Crystal record: ZrTa2GaC2 (P63mc)

This crystal was derived from ZrTa2AlC2 (P63mc; itself made from Ta3AlC2 by substitution) by replacing Al by Ga.

How was it computed?
We optimised the atoms and lattice with plane-wave r2SCAN in our DFT code, keeping the symmetry. For comparison we relaxed it with PBEsol (our DFT code).

Computing times, on virtual CPUs of a shared Intel Xeon server
Method | k-points | One run
r2SCAN (our DFT code) | 12×12×2 | 3.3 min on 1 CPU
PBEsol (our DFT code) | 12×12×2 | 1.9 min on 1 CPU
r2SCAN-L (VASP) | 12×12×2 | not given
SCAN (VASP) | 12×12×2 | not given
HSE06 (our DFT code) | 11×11×2 | 2.2 min on 6 CPUs
HISS (our DFT code) | 11×11×2 | 2.3 min on 6 CPUs
One run is the wall time to compute the 12-atom cell from scratch, at fixed geometry with those k-points, plus any analysis of its bands, orbitals and charges, which differs between methods.

The formation energy's elemental references include diamond-cubic C. The resistivity is only the part that phonons cause in a perfect, ordered crystal, by the Boltzmann equation with harmonic phonons and no thermal expansion. In tests, half of 74 compounds measured 1.1 to 2 times r2SCAN's value, or 1.2 to 2.1 times PBEsol's, in part from their defects. A quarter measured more, carbides often several times as much, and a few about a third less than was computed. Spin-orbit coupling is left out, and can matter with Ta: in tests with Ta, W, Re, Ir and Pt, leaving it out put the resistivity 4 to 36% low. The mean over directions is the inverse of the mean conductivity, and is near a polycrystal's value.

Where are the atoms?
{"space_group": "P63mc (No. 186)", "abc_angstrom": [3.205, 3.205, 18.811], "angles": [90, 90, 120], "sites": [["C", "2b", 0.6667, 0.3333, 0.4287], ["C", "2b", 0.6667, 0.3333, 0.0659], ["Ga", "2a", 0, 0, 0.2544], ["Zr", "2b", 0.3333, 0.6667, 0.1342], ["Ta", "2b", 0.3333, 0.6667, 0.3689], ["Ta", "2a", 0, 0, 0.498]]}

What does the calculation predict?
Property | r2SCAN | PBEsol
Formation energy (eV/atom) | −0.765 | −0.728
Volume per atom (Å³) | 13.95 | 13.71
Resistivity from phonons at 300 K (mean over directions), in μΩ cm | 33.5 | 28.7
Bulk modulus (GPa) | n/a | 205

It has no band gap in r2SCAN, and the states at the Fermi level are mainly Ta d and Zr d. It has none in HSE06 or HISS either.

What is known of its stability?
At 0 K, r2SCAN finds no imaginary vibration in a supercell of 600 atoms.